Monoclinic Na2ThSnS4 from first principles

Na2ThSnS4 was modelled from Rb2ThSnS4 (P2/m) by replacing Rb by Na.

Method
The geometry is from HSE06 (our DFT code, 420 eV cutoff) under symmetry constraints. Values from r2SCAN (our DFT code), r2SCAN+SOC (our DFT code) and the hybrid HISS+SOC (our DFT code) follow a separate relaxation.

Computing times, on virtual CPUs of a shared AMD EPYC server
Method | k-points | One run
HSE06 (our DFT code) | 4×6×3 | 55 s on 2 CPUs
r2SCAN (our DFT code) | 4×6×3 | 43 s on 1 CPU
r2SCAN+SOC (our DFT code) | 4×6×3 | 70 s on 1 CPU
MGGAC (VASP) | 4×6×3 | not given
HISS+SOC (our DFT code) | 3×5×3 | 2.1 min on 4 CPUs
One run is the wall time to compute the 8-atom cell from scratch, at fixed geometry with those k-points, plus any analysis of its bands, orbitals and charges, which differs between methods. Semilocal runs correct the energies, forces and stresses of HISS+SOC (our DFT code) for a coarse k-mesh, and a single run's time leaves them out.

The formation energy's elemental references include the S8 molecule. HISS is a doubly range-separated hybrid on PBE, with exact exchange only at middle range.

Structure
The crystal is monoclinic, P2/m (No. 10), with a = 6.989 Å, b = 4.139 Å, c = 7.229 Å, β = 109.4°. Its sites are S 2m (0.731, 0, 0.233), 2n (0.268, 1/2, 0.241); Na 1a (0, 0, 0), 1f (0, 1/2, 1/2); Sn 1g (1/2, 0, 1/2); Th 1e (1/2, 1/2, 0). Na has 6 S at 2.91 to 3.06 Å; Th has 6 S at 2.74 to 2.82 Å; Sn has 6 S at 2.89 to 2.90 Å.

Properties
Property | HSE06 | r2SCAN | r2SCAN+SOC | HISS+SOC
Band gap (eV) | 1.86 | 1.53 | 1.52 | 1.97
Formation energy (eV/atom) | −1.442 | −1.536 | −1.531 | n/a
Volume per atom (Å³) | 24.66 | 24.62 | 24.60 | 24.56
Harmonic-mean electron mass (m_e) | n/a | 1.002 | 0.982 | 0.758
Harmonic-mean hole mass (m_e) | n/a | 0.77 | 0.77 | 0.68
Highest TO phonon at Γ (cm⁻¹) | 295 | 292 | n/a | n/a

In HSE06 the gap is indirect.

Stability
At 0 K, HSE06 finds no imaginary vibration at the zone centre.